Relaxed structures: Ga2PAs

Superlattices of Ga2PAs and Ga2PSb were built with (100) interfaces. Each has n planes of As and then n of Sb, and n was varied. Indices refer to the conventional cell of the ordered crystal (Cm). On the hexagonal axes of the simpler crystal in which P and As aren't told apart, (100) is of the type {0001}. Each stands free: its atoms and lattice relaxed, so the two kinds of layer share one in-plane lattice. The two pure crystals are given unstrained, in the same structure.

Ga2PAs (Cm), relaxed in LDA (GPAW):
{"group": "Cm", "cell": {"a": 14.511, "b": 3.902, "c": 6.749, "beta": 117.67}, "sites": [["As", "2a", 0.0648, 0, 0.732], ["As", "2a", 0.3116, 0, 0.6434], ["Ga", "2a", 0.0004, 0.5, 0.8385], ["Ga", "2a", 0.2464, 0.5, 0.4066], ["Ga", "2a", 0.2536, 0, 0.9266], ["Ga", "2a", 0.4995, 0.5, 0.3285], ["P", "2a", 0.0613, 0.5, 0.2279], ["P", "2a", 0.3144, 0.5, 0.1487]]}

Ga2PAs (Cm), relaxed in AM05 (SIESTA):
{"group": "Cm", "cell": {"a": 14.659, "b": 3.944, "c": 6.824, "beta": 117.71}, "sites": [["As", "2a", 0.0646, 0, 0.7319], ["As", "2a", 0.3115, 0, 0.6435], ["Ga", "2a", 0.0006, 0.5, 0.8396], ["Ga", "2a", 0.2463, 0.5, 0.4057], ["Ga", "2a", 0.2539, 0, 0.9276], ["Ga", "2a", 0.4994, 0.5, 0.3275], ["P", "2a", 0.0613, 0.5, 0.2277], ["P", "2a", 0.3144, 0.5, 0.1486]]}

Ga4P2SbAs (Cm), 1 + 1 superlattice, relaxed in r2SCAN (VASP):
{"group": "Cm", "cell": {"a": 14.896, "b": 4.0, "c": 6.93, "beta": 117.65}, "sites": [["As", "2a", 0.3077, 0, 0.6393], ["Ga", "2a", 0.2461, 0.5, 0.4029], ["Ga", "2a", 0.2612, 0, 0.937], ["Ga", "2a", 0.4926, 0, 0.8441], ["Ga", "2a", 0.4998, 0.5, 0.3172], ["P", "2a", 0.0612, 0.5, 0.2251], ["P", "2a", 0.3183, 0.5, 0.1517], ["Sb", "2a", 0.0651, 0, 0.7347]]}

Ga4P2SbAs (Cm), 1 + 1 superlattice, relaxed in LDA (GPAW):
{"group": "Cm", "cell": {"a": 14.782, "b": 3.975, "c": 6.875, "beta": 117.65}, "sites": [["As", "2a", 0.3074, 0, 0.6385], ["Ga", "2a", 0.0002, 0, 0.3191], ["Ga", "2a", 0.246, 0.5, 0.403], ["Ga", "2a", 0.2609, 0, 0.9363], ["Ga", "2a", 0.4927, 0, 0.8423], ["P", "2a", 0.0613, 0.5, 0.2256], ["P", "2a", 0.3182, 0.5, 0.152], ["Sb", "2a", 0.0654, 0, 0.7352]]}

Ga4P2SbAs (Cm), 1 + 1 superlattice, relaxed in AM05 (SIESTA):
{"group": "Cm", "cell": {"a": 14.957, "b": 4.025, "c": 6.965, "beta": 117.7}, "sites": [["As", "2a", 0.1924, 0.5, 0.3609], ["Ga", "2a", 0.0002, 0, 0.6828], ["Ga", "2a", 0.007, 0.5, 0.1554], ["Ga", "2a", 0.2389, 0.5, 0.0629], ["Ga", "2a", 0.2538, 0, 0.5974], ["P", "2a", 0.1819, 0, 0.8487], ["P", "2a", 0.4387, 0, 0.7744], ["Sb", "2a", 0.4351, 0.5, 0.2654]]}

Ga4P2SbAs (Pm), 2 + 2 superlattice, relaxed in r2SCAN (VASP):
{"group": "Pm", "cell": {"a": 6.926, "b": 3.999, "c": 13.188, "beta": 90.2}, "sites": [["As", "1b", 0.1681, 0.5, 0.8064], ["As", "1b", 0.8324, 0.5, 0.5695], ["Ga", "1a", 0.3111, 0, 0.2621], ["Ga", "1a", 0.3409, 0, 0.7461], ["Ga", "1a", 0.6621, 0, 0.5105], ["Ga", "1a", 0.6834, 0, 0.9953], ["Ga", "1b", 0.1515, 0.5, 0.9903], ["Ga", "1b", 0.1681, 0.5, 0.503], ["Ga", "1b", 0.827, 0.5, 0.754], ["Ga", "1b", 0.8541, 0.5, 0.2378], ["P", "1a", 0.3325, 0, 0.5633], ["P", "1a", 0.6677, 0, 0.8128], ["P", "1b", 0.1603, 0.5, 0.3195], ["P", "1b", 0.8384, 0.5, 0.0554], ["Sb", "1a", 0.3316, 0, 0.0648], ["Sb", "1a", 0.6708, 0, 0.3132]]}

Ga4P2SbAs (Pm), 2 + 2 superlattice, relaxed in AM05 (SIESTA):
{"group": "Pm", "cell": {"a": 6.962, "b": 4.024, "c": 13.238, "beta": 90.18}, "sites": [["As", "1b", 0.1684, 0.5, 0.8063], ["As", "1b", 0.8319, 0.5, 0.5694], ["Ga", "1a", 0.3118, 0, 0.2618], ["Ga", "1a", 0.3413, 0, 0.746], ["Ga", "1a", 0.6614, 0, 0.5103], ["Ga", "1a", 0.6832, 0, 0.9955], ["Ga", "1b", 0.1512, 0.5, 0.9907], ["Ga", "1b", 0.168, 0.5, 0.503], ["Ga", "1b", 0.8268, 0.5, 0.7545], ["Ga", "1b", 0.8547, 0.5, 0.2381], ["P", "1a", 0.332, 0, 0.563], ["P", "1a", 0.6677, 0, 0.8129], ["P", "1b", 0.1612, 0.5, 0.3194], ["P", "1b", 0.8378, 0.5, 0.0556], ["Sb", "1a", 0.3314, 0, 0.0647], ["Sb", "1a", 0.6713, 0, 0.3129]]}

Ga2PSb (Cm), relaxed in r2SCAN (VASP):
{"group": "Cm", "cell": {"a": 15.151, "b": 4.084, "c": 7.073, "beta": 117.37}, "sites": [["Ga", "2a", 0.0012, 0.5, 0.8521], ["Ga", "2a", 0.2389, 0.5, 0.3833], ["Ga", "2a", 0.2616, 0, 0.9478], ["Ga", "2a", 0.4982, 0.5, 0.319], ["P", "2a", 0.058, 0.5, 0.223], ["P", "2a", 0.3172, 0.5, 0.1523], ["Sb", "2a", 0.0684, 0, 0.738], ["Sb", "2a", 0.3085, 0, 0.6363]]}

Ga2PSb (Cm), relaxed in LDA (GPAW):
{"group": "Cm", "cell": {"a": 15.004, "b": 4.048, "c": 7.0, "beta": 117.39}, "sites": [["Ga", "2a", 0.0009, 0.5, 0.8497], ["Ga", "2a", 0.2389, 0.5, 0.3846], ["Ga", "2a", 0.2616, 0, 0.9467], ["Ga", "2a", 0.4986, 0.5, 0.3207], ["P", "2a", 0.0578, 0.5, 0.2236], ["P", "2a", 0.3172, 0.5, 0.1528], ["Sb", "2a", 0.0687, 0, 0.7381], ["Sb", "2a", 0.3084, 0, 0.6358]]}

Ga2PSb (Cm), relaxed in AM05 (SIESTA):
{"group": "Cm", "cell": {"a": 15.208, "b": 4.105, "c": 7.105, "beta": 117.47}, "sites": [["Ga", "2a", 0.0012, 0.5, 0.8521], ["Ga", "2a", 0.2393, 0.5, 0.3836], ["Ga", "2a", 0.2614, 0, 0.9475], ["Ga", "2a", 0.4985, 0.5, 0.3192], ["P", "2a", 0.0582, 0.5, 0.2236], ["P", "2a", 0.3172, 0.5, 0.1521], ["Sb", "2a", 0.068, 0, 0.7377], ["Sb", "2a", 0.3083, 0, 0.6364]]}
